Relaxed structures from a DFT study of interstitial Ta in Y3Al5O12 (Ia-3d)

They can include metastable forms and reference structures, such as a clean host or a free molecule. Learned potentials proposed many of the starting structures, and made any amorphous part.

A periodic cell (Al20O48TaY12, charge +1, atomic moments summing to 1.5 μB), relaxed in r2SCAN:
81
Lattice="6.0052 6.0052 -6.0052 6.0052 6.0052 6.0052 6.0052 -6.0052 -6.0052" pbc="T T T"
O 11.874 0.853 -10.279
Al 10.543 0.789 -9.153
O 13.276 2.41 -8.579
O 9.204 1.373 -8.23
O 11.391 -0.305 -7.94
Al 12.033 2.986 -7.489
O 8.312 3.448 -7.196
O 7.791 -0.5 -6.636
O 6.649 -4.209 -6.456
O 11.381 1.78 -6.369
O 12.585 4.182 -6.343
Al 6.037 -5.961 -5.992
Al 9.083 -1.541 -6.037
Al 11.954 -0.02 -6.021
Y 8.987 1.457 -6.015
Al 8.972 4.495 -5.982
Y 14.922 4.473 -6.022
Al 11.963 5.913 -5.956
O 6.707 1.696 -5.731
O 13.692 6.355 -5.475
O 10.205 -0.363 -5.378
O 7.781 5.628 -5.381
O 5.38 4.117 -5.31
O 14.139 2.463 -4.92
O 8.451 -2.66 -4.807
O 9.542 3.334 -4.778
Y 6.155 -2.929 -4.531
Al 6.311 2.811 -4.488
Y 11.819 2.995 -4.544
O 6.367 -0.618 -4.242
O 12.339 0.501 -4.197
O 11.617 5.328 -4.199
O 15.589 5.664 -4.076
O 8.55 1.201 -3.57
O 9.372 7.18 -3.574
O 5.108 2.15 -3.365
O 13.167 8.44 -3.369
O 7.296 3.606 -3.265
Al 14.481 2.705 -3.165
Ta 4.472 4.091 -3.144
Y 4.499 -0.074 -3.007
Al 7.49 -0.073 -2.998
Y 10.466 -0.033 -2.977
Y 13.575 5.93 -3.002
Y 7.504 5.975 -2.985
Al 10.521 5.97 -2.983
Al 9.024 8.968 -2.981
Al 9.025 2.97 -2.946
Al 14.903 9.054 -2.941
O 13.014 3.555 -2.67
O 4.804 -2.478 -2.636
O 10.72 2.298 -2.639
O 8.625 -1.26 -2.382
O 2.563 1.103 -2.401
O 9.417 4.744 -2.356
O 6.355 0.425 -1.753
O 11.664 6.577 -1.793
Al 11.87 2.953 -1.494
Y 11.979 8.973 -1.485
Y 6.26 2.632 -1.367
O 3.883 3.346 -1.151
O 9.636 8.616 -1.182
O 8.518 2.54 -1.117
O 7.743 6.262 -0.655
O 4.192 -0.416 -0.601
O 10.258 0.291 -0.596
O 11.339 4.176 -0.353
Al 8.953 7.424 -0.072
Y 3.044 1.477 0.011
Y 8.998 4.441 0.038
Al 12.004 5.948 -0.046
Al 9.058 1.373 0.131
O 6.548 4.16 0.297
O 5.368 1.68 0.463
O 10.195 6.347 0.582
O 9.645 2.496 1.356
Al 5.942 2.988 1.504
O 8.62 4.746 2.374
O 4.757 3.594 2.648
Al 7.435 5.875 3.022
O 6.325 5.316 4.275

A periodic cell (Al40O96TaY24, charge -1), relaxed in r2SCAN:
161
Lattice="0 0 -12.0104 0 12.0104 0 12.0104 0 0" pbc="T T T"
Y 3.02 1.489 -11.971
Al 8.9 7.547 -11.97
Al 3.054 10.489 -11.99
Y 9.028 10.537 -12.004
Al 0.08 11.928 -11.877
O 11.374 10.241 -11.655
O 5.436 1.782 -11.63
O 6.604 4.218 -11.641
O 0.592 7.87 -11.555
Al 11.772 6.271 -11.545
O 7.845 0.365 -11.443
O 4.195 5.618 -11.399
O 1.827 11.522 -11.319
O 10.051 6.526 -11.138
O 8.344 8.721 -10.785
O 3.644 9.354 -10.786
O 9.5 2.653 -10.739
Y 0.086 3.182 -10.663
O 2.494 3.396 -10.733
Al 6.011 3.013 -10.501
Y 6.002 9.02 -10.495
Al 11.988 9.097 -10.453
O 11.627 0.521 -10.183
O 6.374 6.621 -10.236
O 5.656 11.412 -10.226
O 0.318 5.524 -9.986
O 3.386 1.22 -9.601
O 8.602 4.793 -9.557
O 2.63 7.24 -9.572
O 9.362 10.811 -9.588
O 7.19 2.375 -9.351
O 4.802 3.62 -9.352
O 10.776 8.476 -9.343
O 1.211 9.641 -9.336
Y 1.498 0.042 -8.99
Al 4.511 0.001 -9.015
Y 7.502 0.02 -9.007
Al 10.493 0.008 -8.968
Al 3.004 3.016 -8.986
Al 8.988 3.018 -9.009
Y 4.496 5.995 -9.034
Al 7.486 6.02 -9.004
Al 3.007 9.023 -9.008
Al 8.989 9.027 -8.984
Al 1.513 6.082 -8.854
Y 10.435 5.965 -8.843
O 1.216 2.414 -8.669
O 10.777 3.63 -8.644
O 4.796 8.402 -8.625
O 7.21 9.631 -8.616
O 9.361 1.221 -8.371
O 8.601 7.245 -8.375
O 3.382 10.802 -8.413
O 2.636 4.82 -8.347
O 5.628 0.602 -7.794
O 6.357 5.419 -7.787
O 11.632 11.412 -7.77
O 0.335 6.696 -7.702
Y 5.993 3.012 -7.509
Al 12.005 3.008 -7.546
Al 6.002 9.013 -7.495
Y 11.999 9.024 -7.485
O 3.591 2.649 -7.2
O 8.37 3.379 -7.218
O 2.409 8.671 -7.231
O 9.592 9.368 -7.196
O 1.798 0.388 -6.635
O 10.191 5.643 -6.572
O 4.23 6.38 -6.618
O 7.773 11.637 -6.614
O 11.406 1.8 -6.386
O 0.6 4.23 -6.408
O 6.609 7.808 -6.352
O 5.39 10.232 -6.378
Al 3.054 7.546 -6.053
Al 0.016 0.022 -6.035
Al 5.992 0.004 -6.013
Al 2.987 1.519 -5.988
Y 8.989 1.507 -6.027
Y 2.99 4.512 -5.991
Al 8.966 4.502 -5.998
Al 5.991 6.007 -6.005
Al 11.991 6.01 -5.999
Y 3.015 10.534 -6.027
Al 8.972 10.503 -6.011
Y 8.999 7.512 -5.948
O 6.578 1.786 -5.658
O 0.6 10.246 -5.661
O 5.367 4.217 -5.634
O 11.387 7.812 -5.584
O 1.803 6.43 -5.507
O 4.213 0.39 -5.407
O 7.769 5.643 -5.404
O 10.214 11.625 -5.445
O 2.365 2.638 -4.758
O 9.565 3.357 -4.82
O 3.648 8.672 -4.827
O 8.413 9.383 -4.759
Al 5.967 2.985 -4.521
Y 11.966 3.015 -4.491
Y 5.997 9.007 -4.501
Al 11.993 9.068 -4.518
O 0.405 0.546 -4.278
O 11.66 5.391 -4.275
O 5.617 6.567 -4.227
O 6.355 11.371 -4.234
O 8.519 1.14 -3.712
O 3.252 4.787 -3.56
O 9.389 7.171 -3.561
O 2.684 10.828 -3.646
O 4.765 2.392 -3.383
O 7.176 3.582 -3.403
O 1.28 8.627 -3.431
O 10.78 9.587 -3.356
Y 1.557 6.406 -3.258
Y 10.442 11.882 -3.192
Al 8.933 2.926 -3.059
Al 1.524 0 -3.042
Y 4.519 0.007 -3
Al 2.983 2.926 -2.971
Al 4.48 5.976 -3.002
Y 7.503 5.975 -3.011
Al 9.005 8.944 -2.964
Al 3.073 9.096 -3.023
Al 7.47 11.961 -3.001
O 10.639 2.086 -2.914
Al 10.575 5.922 -2.941
O 7.213 8.387 -2.635
O 4.828 9.675 -2.624
O 0.98 2.994 -2.45
O 9.305 4.727 -2.488
O 3.503 7.349 -2.493
O 2.696 1.144 -2.384
O 8.626 10.776 -2.365
O 11.785 6.851 -1.968
O 6.364 0.585 -1.789
O 5.612 5.381 -1.787
O 0.344 11.528 -1.814
Al 11.657 1.997 -1.483
Y 6.003 2.999 -1.499
Y 0.043 9.018 -1.509
Al 6.016 9.011 -1.498
O 8.332 2.596 -1.265
Ta 0.489 4.62 -1.321
O 3.624 3.325 -1.223
O 9.59 8.63 -1.175
O 2.423 9.41 -1.224
O 2.069 5.795 -0.964
O 10.36 0.571 -0.663
O 10.945 3.351 -0.671
O 7.788 6.364 -0.63
O 4.24 11.639 -0.574
O 5.415 7.791 -0.372
O 6.621 10.224 -0.369
O 0.766 1.584 -0.186
Y 9.113 4.493 -0.077
Y 3.069 7.514 -0.051
Al 6.023 0.003 -0.003
Al 9.02 1.566 -0.007
Al 2.947 4.485 -0.049
Al 6.002 5.976 -0.002

A periodic cell (Al20O48TaY12, charge -1), relaxed in r2SCAN:
81
Lattice="6.0052 6.0052 -6.0052 6.0052 6.0052 6.0052 6.0052 -6.0052 -6.0052" pbc="T T T"
O 11.65 0.653 -10.187
Al 10.518 -0.004 -9.001
O 13.154 2.393 -8.711
O 9.363 1.19 -8.452
Al 11.979 3.029 -7.544
O 8.822 3.365 -7.257
Ta 7.004 4.166 -6.952
O 7.829 -0.445 -6.605
O 11.394 1.782 -6.462
O 6.649 -4.151 -6.363
O 12.617 4.221 -6.419
Al 9.044 -1.554 -6.007
Al 6.059 -0.103 -6.047
Al 11.965 -0.012 -6.044
Y 9.004 1.511 -6.017
Y 14.969 4.521 -5.968
O 6.663 1.74 -5.819
Al 9.115 4.544 -5.772
O 10.216 -0.376 -5.408
O 13.773 6.398 -5.382
O 8.42 -2.707 -4.812
O 14.364 2.631 -4.704
O 9.776 3.264 -4.718
Al 6.181 3.064 -4.608
O 8.999 5.83 -4.564
Y 6.017 -2.981 -4.501
Y 12.01 3.006 -4.524
O 12.367 0.703 -4.362
O 11.69 5.338 -4.302
O 6.37 -0.552 -4.249
O 8.617 1.253 -3.638
O 15.42 4.787 -3.634
O 4.893 2.427 -3.431
O 7.253 3.616 -3.272
Al 10.371 5.854 -3.242
O 13.143 8.456 -3.201
Y 10.483 0.003 -3.068
Al 8.875 -2.912 -3.006
Y 4.533 0.008 -2.992
Al 7.485 0.072 -3.029
Al 3.083 3.026 -3.028
Al 9.029 2.99 -2.969
Y 13.503 5.976 -3.019
O 9.638 7.434 -3.031
Y 7.562 6.038 -2.905
O 4.826 -2.357 -2.736
O 10.818 2.364 -2.581
O 13.249 3.619 -2.62
O 2.697 1.259 -2.471
O 8.583 -1.146 -2.447
O 9.392 4.707 -2.286
O 11.655 6.174 -1.875
O 6.393 0.65 -1.788
O 5.618 5.376 -1.79
Y 6.014 2.99 -1.497
Al 12.02 3.044 -1.511
Y 11.167 8.248 -1.547
O 8.4 2.599 -1.195
O 3.651 3.35 -1.235
O 9.079 8.74 -1.138
O 4.291 -0.378 -0.727
O 10.219 0.379 -0.561
O 7.738 6.311 -0.593
O 11.382 4.168 -0.302
Y 2.985 1.41 -0.132
Al 6 0.008 -0.021
Al 8.98 1.496 0.015
Y 9.026 4.493 -0.037
Al 11.943 0.226 0.062
Al 8.822 7.511 0.063
O 11.11 9.783 0.12
O 5.378 1.788 0.443
O 6.575 4.21 0.412
O 10.222 6.486 0.423
O 9.573 2.625 1.218
Al 5.959 3.037 1.591
O 8.646 4.843 2.347
O 4.712 3.705 2.679
Al 7.557 6.163 2.782
Al 9.038 2.975 2.963
O 6.375 5.692 3.944

A periodic cell (Al20O48TaY12, charge -1), relaxed in r2SCAN:
81
Lattice="6.0052 6.0052 -6.0052 6.0052 6.0052 6.0052 6.0052 -6.0052 -6.0052" pbc="T T T"
O 11.393 0.778 -10.102
Al 10.446 -0.017 -8.905
O 13.187 2.421 -8.6
O 9.301 1.18 -8.351
Al 11.924 3.012 -7.439
O 8.152 3.225 -7.347
O 7.784 -0.454 -6.618
O 11.532 1.663 -6.37
O 12.776 4.215 -6.407
Al 7.51 4.727 -6.433
O 6.506 -4.119 -6.347
Al 9.018 -1.572 -6.005
Al 6.02 -0.068 -5.998
Y 8.995 1.481 -6.004
Ta 9.754 4.356 -6.05
Y 14.993 4.457 -6.038
O 6.589 1.675 -5.641
O 10.232 -0.426 -5.402
O 13.847 6.353 -5.344
O 7.386 5.969 -5.151
O 8.39 -2.672 -4.784
O 14.45 2.621 -4.803
O 9.85 3.106 -4.585
Al 6.114 2.944 -4.518
Y 12.105 2.858 -4.482
Y 6.026 -2.947 -4.447
O 11.581 5.317 -4.357
O 6.397 -0.642 -4.201
O 12.411 0.526 -4.184
O 8.693 1.146 -3.611
O 15.404 4.765 -3.624
O 9.382 7.226 -3.546
O 4.831 2.416 -3.426
O 13.184 8.315 -3.437
O 7.275 3.547 -3.348
Al 10.467 5.919 -3.115
Al 8.975 -3.024 -3.028
Y 4.523 0.044 -3.041
Al 7.569 -0.045 -3.03
Y 10.54 -0.028 -3.02
Al 3.046 3.009 -3.006
Y 7.481 6.02 -2.967
Y 13.499 5.952 -3.026
Al 9.049 2.926 -2.942
O 4.726 -2.378 -2.631
O 13.23 3.633 -2.641
O 2.638 1.28 -2.494
O 10.849 2.298 -2.534
O 8.689 -1.256 -2.411
O 9.38 4.744 -2.399
O 11.621 6.479 -1.86
O 6.608 0.712 -1.822
O 5.636 5.349 -1.789
Y 11.877 8.699 -1.594
Y 6 2.965 -1.515
Al 12.008 3.067 -1.495
O 8.443 2.63 -1.195
O 3.638 3.341 -1.232
O 9.608 8.604 -1.215
O 4.604 -0.094 -0.875
O 10.162 0.346 -0.58
O 7.82 6.333 -0.592
O 11.377 4.237 -0.349
Al 6.188 0.081 -0.07
Y 3.027 1.312 -0.03
Al 8.983 1.512 0.026
Y 9.022 4.495 -0.005
Al 6.027 5.942 0.007
Al 9.01 7.473 0
Al 11.761 0.331 0.206
O 6.633 4.207 0.349
O 11.672 10.183 0.272
O 5.486 1.796 0.382
O 10.245 6.37 0.577
O 9.577 2.637 1.221
Al 6.011 3.023 1.478
O 8.622 4.765 2.341
O 4.8 3.597 2.623
Al 8.95 2.971 2.963
Al 7.577 5.989 3.039
O 6.419 5.419 4.28

A periodic cell (Al20O48TaY12, charge +5), relaxed in r2SCAN:
81
Lattice="6.0052 6.0052 -6.0052 6.0052 6.0052 6.0052 6.0052 -6.0052 -6.0052" pbc="T T T"
O 11.675 0.641 -10.271
Al 10.531 0.043 -9.056
Al 9.136 2.992 -9.009
Al 14.944 2.993 -8.946
O 13.231 2.341 -8.637
O 9.35 1.221 -8.455
Al 12.065 2.995 -7.509
O 8.394 3.36 -7.268
O 7.773 -0.378 -6.635
O 12.699 4.237 -6.399
O 11.41 1.838 -6.331
Al 11.949 0.036 -6.106
Al 8.954 4.515 -6.07
Al 8.985 -1.487 -5.985
Y 8.977 1.507 -6.035
Y 15.018 4.553 -6.021
Al 5.999 5.992 -5.988
Al 6.021 0.043 -5.947
O 6.639 1.8 -5.598
O 7.778 5.687 -5.459
O 10.206 -0.337 -5.4
O 13.802 6.427 -5.389
O 8.39 -2.655 -4.784
O 9.517 3.391 -4.787
Y 11.743 3.319 -4.644
Y 6.033 -2.994 -4.471
O 14.196 2.317 -4.468
Al 6.026 3.049 -4.516
O 6.384 -0.607 -4.214
O 11.684 5.479 -4.209
O 15.391 4.805 -3.66
O 8.626 1.245 -3.587
O 9.418 7.239 -3.553
O 4.826 2.453 -3.388
O 7.186 3.691 -3.361
Y 10.351 -0.072 -3.058
Al 8.85 3.028 -3.058
Y 4.531 -0.046 -3.013
Al 7.471 0.027 -2.998
Y 7.525 6.013 -3.001
Al 10.534 6.024 -2.976
Y 13.549 6.002 -2.988
Al 3.228 3.151 -2.936
Ta 13.144 1.316 -2.752
O 11.131 2.153 -2.754
O 4.857 -2.412 -2.637
O 13.232 3.481 -2.578
O 8.579 -1.219 -2.39
O 9.519 4.695 -2.433
O 2.883 1.282 -2.181
O 6.37 0.656 -1.794
O 5.625 5.422 -1.813
O 11.684 6.641 -1.79
Y 6.029 3.013 -1.496
Al 11.864 3.175 -1.474
Y 11.922 8.888 -1.426
O 8.46 2.65 -1.254
O 3.681 3.44 -1.18
O 9.503 8.644 -1.084
O 10.25 0.354 -0.656
O 12.652 1.748 -0.68
O 4.267 -0.452 -0.576
O 7.772 6.291 -0.601
O 11.381 4.271 -0.295
Al 6.045 0.018 -0.067
Al 9.033 1.509 -0.02
Y 9.116 4.499 -0.046
Y 3.098 1.488 0.112
Al 8.922 7.452 0.098
O 5.347 1.723 0.304
O 11.44 10.241 0.303
O 6.55 4.183 0.569
O 10.241 6.41 0.609
O 9.666 2.61 1.196
Al 5.781 2.833 1.496
O 6.437 6.342 1.736
Al 7.078 4.689 2.32
O 8.784 4.764 2.299
O 7.15 2.76 2.624
O 4.739 3.616 2.685
O 6.521 5.505 3.972

A periodic cell (Al20O48TaY12, charge +5), relaxed in r2SCAN:
81
Lattice="6.0052 6.0052 -6.0052 6.0052 6.0052 6.0052 6.0052 -6.0052 -6.0052" pbc="T T T"
O 11.547 0.491 -10.005
O 13.293 2.423 -8.68
O 10.851 3.195 -8.644
Al 10.903 1.233 -8.371
O 9.2 1.235 -8.313
O 11.527 -0.43 -7.788
Al 12.196 3.126 -7.506
O 8.357 3.403 -7.208
O 7.767 -0.441 -6.631
O 11.435 1.757 -6.606
O 6.555 -4.234 -6.337
O 12.651 4.228 -6.307
Al 9.074 -1.483 -6.094
Y 14.885 4.495 -6.087
Y 8.892 1.483 -6.037
Al 8.979 4.504 -5.988
Al 11.961 5.955 -5.936
O 6.625 1.705 -5.79
O 10.204 -0.291 -5.378
O 7.796 5.682 -5.351
O 13.76 6.409 -5.408
O 5.525 4.2 -5.294
O 8.49 -2.641 -4.883
O 14.358 2.56 -4.779
O 9.526 3.333 -4.762
Y 6.096 -2.895 -4.585
Y 11.943 2.965 -4.51
Al 6.537 2.618 -4.358
O 6.309 -0.646 -4.216
O 12.375 0.573 -4.197
O 11.632 5.32 -4.22
O 15.195 4.672 -3.759
O 8.052 1.546 -3.631
O 9.451 7.242 -3.612
O 5.004 2.483 -3.377
Ta 4.992 4.586 -3.394
O 13.155 8.413 -3.348
O 7.051 3.903 -3.181
Y 4.461 0.015 -3.02
Al 7.421 -0.007 -3.017
Y 10.537 -0.043 -2.955
Al 14.729 2.877 -2.995
Al 10.55 5.988 -3.022
Y 13.486 6.02 -3.001
Al 9.067 3.059 -2.937
Y 7.69 6.121 -2.918
O 10.722 2.281 -2.661
O 13.104 3.537 -2.633
O 8.617 -1.145 -2.467
O 2.619 1.189 -2.364
O 9.414 4.788 -2.389
O 11.637 6.6 -1.811
O 6.312 0.482 -1.742
Al 11.907 2.937 -1.501
O 3.731 3.511 -1.456
Y 11.974 8.994 -1.477
Y 6.261 2.669 -1.328
O 8.497 2.587 -1.191
O 9.598 8.676 -1.208
O 4.211 -0.429 -0.621
O 7.787 6.347 -0.592
O 10.252 0.266 -0.509
O 11.347 4.194 -0.405
Al 11.977 5.951 -0.079
Al 0.047 0.01 -0.002
Y 3.024 1.477 0.003
Y 9.028 4.486 0.045
Al 9.024 7.492 0.001
Al 9.068 1.458 0.081
Al 6.036 5.948 0.085
O 6.58 4.165 0.346
O 5.342 1.743 0.433
O 10.231 6.37 0.622
O 9.616 2.622 1.268
Al 5.947 3.002 1.535
O 8.668 4.774 2.438
O 4.779 3.669 2.655
Al 3.065 3.029 2.944
Al 8.874 3.004 3.001
Al 7.491 5.953 3.033
O 6.354 5.363 4.261

A periodic cell (Al20O48TaY12, charge +2, atomic moments summing to 0.8 μB), relaxed in r2SCAN:
81
Lattice="6.0052 6.0052 -6.0052 6.0052 6.0052 6.0052 6.0052 -6.0052 -6.0052" pbc="T T T"
O 11.671 0.618 -10.273
Al 10.497 -0.006 -9.121
O 13.271 2.434 -8.679
O 9.413 1.217 -8.457
Al 12.054 2.991 -7.534
O 8.464 3.357 -7.236
O 7.88 -0.352 -6.673
O 6.628 -4.188 -6.408
O 11.458 1.788 -6.364
O 12.598 4.255 -6.422
Al 9.062 -1.505 -6.059
Al 6.191 -0.046 -6.086
Y 9.072 1.531 -6.061
Y 14.941 4.53 -6.143
Al 9.027 4.519 -6.036
O 6.706 1.872 -5.65
O 10.257 -0.357 -5.432
O 7.789 5.628 -5.45
O 13.781 6.404 -5.449
O 8.426 -2.608 -4.851
O 14.388 2.676 -4.835
O 9.627 3.411 -4.802
Y 6.033 -2.986 -4.535
Al 6.354 3.207 -4.519
Y 11.901 3.199 -4.522
O 6.349 -0.554 -4.287
O 11.64 5.465 -4.238
O 8.651 1.267 -3.681
O 15.351 4.8 -3.691
O 9.405 7.264 -3.654
O 4.885 2.478 -3.609
O 13.26 8.35 -3.48
O 7.357 3.73 -3.272
Al 9.058 -2.947 -3.078
Y 10.501 0.013 -3.052
Al 7.501 0.065 -3.083
Y 13.534 6.058 -3.077
Al 9.075 3.021 -2.995
Al 14.985 3.08 -3.007
Y 7.541 6.082 -3.012
Al 10.533 6.083 -2.996
Y 4.498 -0.149 -2.943
O 4.827 -2.427 -2.662
O 10.83 2.389 -2.671
O 13.213 3.643 -2.679
O 8.64 -1.15 -2.509
O 2.694 1.246 -2.439
O 9.46 4.826 -2.392
O 6.364 0.635 -1.854
O 5.557 5.337 -1.905
O 11.662 6.686 -1.766
Y 12.164 9.145 -1.674
Y 6.007 2.965 -1.565
Al 12.027 3.024 -1.529
O 9.732 8.807 -1.359
O 8.443 2.59 -1.265
O 3.643 3.374 -1.285
O 7.635 6.287 -0.743
O 4.23 -0.364 -0.625
O 10.228 0.356 -0.627
O 11.43 4.274 -0.407
Al 5.889 5.885 -0.201
Y 9.027 4.448 -0.121
Al 6.014 0.048 -0.046
Al 12.001 0.048 -0.028
Y 3.022 1.515 -0.02
Al 9.027 1.492 -0.023
O 5.388 1.795 0.3
O 6.608 4.189 0.257
O 11.474 10.175 0.322
Ta 10.472 8.056 0.352
Al 8.033 7.06 0.731
O 9.6 6.286 0.983
O 9.652 2.65 1.16
Al 6.038 2.993 1.414
O 6.62 6.619 1.724
O 4.852 3.692 2.506
O 8.564 4.685 2.546
Al 9.043 2.963 2.959
Al 7.562 5.974 3.126
O 6.33 5.471 4.214

A periodic cell (Al20O48TaY12, charge +2, atomic moments summing to 0.8 μB), relaxed in r2SCAN:
81
Lattice="6.0052 6.0052 -6.0052 6.0052 6.0052 6.0052 6.0052 -6.0052 -6.0052" pbc="T T T"
O 11.463 0.445 -10.048
Al 10.496 -0.614 -8.948
O 13.245 2.384 -8.72
Ta 10.968 1.933 -8.483
O 9.459 0.641 -8.204
Al 12.856 3.866 -7.849
O 8.274 3.437 -7.205
O 7.72 -0.412 -6.608
O 11.364 1.745 -6.527
O 6.555 -4.203 -6.359
O 12.772 4.314 -6.22
Al 9.021 -1.482 -6.078
Y 8.934 1.487 -5.994
Al 8.991 4.527 -6.004
Y 15.077 4.515 -5.897
Al 12.014 6.044 -5.932
O 6.604 1.817 -5.688
O 10.217 -0.372 -5.419
O 7.754 5.67 -5.397
O 13.831 6.443 -5.32
O 8.493 -2.624 -4.832
O 14.356 2.516 -4.813
O 9.61 3.364 -4.834
Y 6.195 -2.706 -4.699
Y 11.976 2.955 -4.624
Al 6.028 2.983 -4.511
O 6.38 -0.428 -4.332
O 12.336 0.595 -4.253
O 11.626 5.384 -4.216
O 8.677 1.235 -3.651
O 15.24 4.577 -3.722
O 9.381 7.189 -3.647
O 4.807 2.406 -3.37
O 7.252 3.554 -3.386
O 13.194 8.39 -3.346
Y 4.496 0.094 -3.054
Al 7.464 0.161 -3.103
Y 10.497 0.003 -3.039
Al 9.041 3.012 -3.024
Y 13.471 5.915 -2.992
Y 7.508 5.958 -3.023
Al 10.5 5.985 -3.02
O 10.773 2.348 -2.693
O 13.166 3.545 -2.687
O 5.299 -2.013 -2.647
O 8.348 -1.261 -2.428
O 2.6 1.202 -2.373
O 9.368 4.777 -2.424
O 6.388 0.583 -1.783
O 11.611 6.666 -1.832
O 5.728 5.173 -1.747
Al 11.952 2.974 -1.564
Y 6.101 2.925 -1.465
Y 11.965 9.032 -1.487
O 3.59 3.404 -1.301
O 9.535 8.692 -1.256
O 8.456 2.617 -1.187
O 7.769 6.331 -0.655
O 4.22 -0.358 -0.596
O 10.216 0.348 -0.61
O 11.351 4.265 -0.501
Al 11.964 6.069 -0.087
Al 8.958 7.494 -0.072
Al 11.995 0.007 -0.022
Y 3.003 1.497 -0.045
Y 9.028 4.506 -0.029
Al 6.014 5.931 -0.002
Al 9.069 1.52 0.071
O 5.38 1.788 0.384
O 6.651 4.181 0.421
O 11.409 10.234 0.404
O 10.201 6.4 0.537
O 9.73 2.646 1.314
Al 5.982 2.992 1.515
O 8.641 4.864 2.38
O 4.766 3.634 2.636
Al 3.085 2.911 2.908
Al 8.765 3.192 3.004
Al 7.464 6.039 2.984
Al 8.906 8.901 2.964
O 6.338 5.423 4.193

A periodic cell (Al40O96TaY24, charge +4, atomic moments summing to 0.8 μB), relaxed in r2SCAN:
161
Lattice="0 0 -12.0104 0 12.0104 0 12.0104 0 0" pbc="T T T"
Al 6.002 0.015 -12.005
Al 5.886 5.996 -12.008
O 0.608 7.802 -11.662
O 5.432 1.8 -11.613
O 6.609 4.25 -11.634
O 11.39 10.226 -11.641
O 7.79 0.366 -11.368
O 4.172 5.631 -11.406
O 10.302 6.373 -11.415
O 1.773 11.643 -11.403
O 9.579 2.643 -10.809
O 2.38 3.369 -10.804
O 8.482 8.43 -10.81
O 3.577 9.389 -10.792
Y 0.045 2.976 -10.529
Al 6.023 3.037 -10.489
Al 0.024 9.029 -10.525
Y 5.827 9.098 -10.519
Al 7.943 6.724 -10.278
O 11.618 0.617 -10.225
O 0.458 5.403 -10.249
O 6.237 6.705 -10.245
O 5.614 11.412 -10.215
O 8.595 5.038 -9.677
O 3.354 1.219 -9.611
O 2.649 7.229 -9.609
O 9.361 10.777 -9.633
O 4.775 3.606 -9.377
O 10.812 8.418 -9.375
O 1.216 9.617 -9.374
O 7.246 2.484 -9.304
Al 9.069 2.859 -9.055
Y 10.717 6.078 -9.135
Y 1.493 0.003 -9.009
Al 2.98 3.002 -9.027
Al 1.565 5.996 -9
Y 4.497 6.028 -9.03
Al 2.982 9.013 -8.984
Al 9.047 9.075 -8.979
Al 4.468 12.005 -9.008
Y 7.473 11.979 -9.005
Al 10.507 11.987 -9.019
O 10.758 3.621 -8.695
O 7.223 9.562 -8.692
O 1.196 2.414 -8.643
O 8.615 7.218 -8.62
O 4.757 8.408 -8.608
O 9.363 1.185 -8.39
O 2.655 4.779 -8.38
O 3.354 10.792 -8.389
O 5.617 0.587 -7.796
Ta 8.014 5.465 -7.784
O 0.396 6.593 -7.798
O 11.619 11.38 -7.799
O 6.189 5.302 -7.672
Y 5.812 2.858 -7.485
Al 11.973 3 -7.53
Y 0.031 9.04 -7.51
Al 6.018 8.969 -7.512
O 3.571 2.612 -7.222
O 8.514 3.547 -7.219
O 2.358 8.636 -7.205
O 9.578 9.35 -7.202
O 10.041 5.668 -6.807
O 1.765 0.362 -6.614
O 4.158 6.381 -6.574
O 7.78 11.635 -6.634
O 11.372 1.783 -6.401
O 0.518 4.233 -6.388
O 6.616 7.712 -6.388
O 5.436 10.194 -6.376
Al 2.977 1.479 -5.996
Y 9.002 1.452 -5.988
Y 2.965 4.487 -6.002
Al 0.063 6.028 -6.013
Al 2.963 7.524 -5.98
Y 3.001 10.512 -6.003
Al 8.988 10.523 -6.008
Al 6 11.983 -5.995
Al 12.002 12.004 -6.017
Al 5.812 6.015 -5.89
Y 9.069 7.596 -5.862
Al 9.23 4.462 -5.772
O 6.641 1.792 -5.652
O 11.396 7.77 -5.654
O 5.353 4.196 -5.597
O 0.594 10.22 -5.646
O 7.84 5.563 -5.536
O 4.222 0.369 -5.415
O 1.768 6.364 -5.377
O 10.202 11.648 -5.411
O 2.389 2.633 -4.793
O 3.621 8.637 -4.784
O 8.373 9.409 -4.777
O 9.686 3.255 -4.703
Y 0.042 2.932 -4.493
Al 6.015 2.984 -4.49
Al 0.01 9.005 -4.518
Y 5.986 9.034 -4.492
O 11.515 5.397 -4.305
O 0.358 0.602 -4.227
O 5.641 6.594 -4.179
O 6.368 11.404 -4.219
O 8.626 1.198 -3.604
O 3.374 4.793 -3.596
O 9.345 7.21 -3.617
O 2.634 10.796 -3.614
O 4.803 2.387 -3.36
O 7.245 3.626 -3.387
O 1.222 8.395 -3.392
O 10.789 9.614 -3.419
Al 1.501 0.001 -3.01
Y 4.494 0.005 -2.994
Al 9.006 2.938 -2.963
Al 3.011 3.002 -2.998
Y 1.495 6.007 -3.019
Al 4.487 6.002 -2.961
Y 7.482 5.989 -3.016
Al 10.501 6.008 -3.007
Al 3.013 9.015 -3.006
Al 9.002 9.058 -3.016
Al 7.49 12.005 -2.994
Y 10.507 12.003 -3.001
O 10.797 2.381 -2.598
O 1.21 3.625 -2.648
O 7.248 8.361 -2.595
O 4.811 9.615 -2.634
O 2.625 1.222 -2.401
O 9.346 4.816 -2.374
O 3.356 7.22 -2.393
O 8.624 10.796 -2.388
O 6.376 0.607 -1.77
O 5.684 5.443 -1.768
O 11.622 6.607 -1.803
O 0.363 11.406 -1.794
Al 0.022 2.993 -1.504
Y 5.994 2.983 -1.484
Al 6.018 9.012 -1.493
Y 0.056 9.066 -1.532
O 9.691 8.714 -1.294
O 8.395 2.614 -1.214
O 3.622 3.373 -1.217
O 2.401 9.389 -1.226
O 10.204 0.352 -0.601
O 1.792 5.634 -0.649
O 4.225 11.642 -0.594
O 0.609 1.78 -0.37
O 11.419 4.215 -0.372
O 5.372 7.802 -0.384
O 6.638 10.215 -0.342
O 7.874 6.396 -0.242
Al 9.245 7.532 -0.178
Y 9.083 4.436 -0.083
Al 12.009 0 -0.001
Y 3.008 1.495 0.001
Al 8.991 1.477 -0.003
Al 2.98 4.491 -0.014
Al 0.068 5.994 -0.045
Y 2.978 7.518 -0.015
Al 2.987 10.525 -0.008
Y 9.003 10.53 -0.012
